Relaxed structures: LaCuOTe

Shear strain was applied to LaCuOTe between [110] and [001]. The strain is the decrease of the right angle between them, in hundredths of a radian. Indices refer to the conventional cell of the ordered crystal (P4/nmm). Only the atoms relaxed in the strained cells.

LaCuOTe (P4/nmm), +2.25% shear strain between [110] and [001], relaxed in PBE (VASP):
{"group": "C2/m", "cell": {"a": 5.924, "b": 5.924, "c": 9.43, "beta": 91.29}, "sites": [["Cu", "4h", 0, 0.2684, 0.5], ["La", "4i", 0.2449, 0.5, 0.8743], ["O", "4g", 0, 0.2498, 0], ["Te", "4i", 0.2407, 0, 0.6748]]}

LaCuOTe (P4/nmm), +4.5% shear strain between [110] and [001], relaxed in PBE (VASP):
{"group": "C2/m", "cell": {"a": 5.925, "b": 5.924, "c": 9.432, "beta": 92.58}, "sites": [["Cu", "4h", 0, 0.2757, 0.5], ["La", "4i", 0.2409, 0.5, 0.8743], ["O", "4g", 0, 0.2497, 0], ["Te", "4i", 0.2379, 0, 0.6741]]}

LaCuOTe (P4/nmm), +6.75% shear strain between [110] and [001], relaxed in PBE (VASP):
{"group": "C2/m", "cell": {"a": 5.927, "b": 5.924, "c": 9.435, "beta": 93.87}, "sites": [["Cu", "4h", 0, 0.28, 0.5], ["La", "4i", 0.2374, 0.5, 0.8743], ["O", "4g", 0, 0.2496, 0], ["Te", "4i", 0.2368, 0, 0.6734]]}
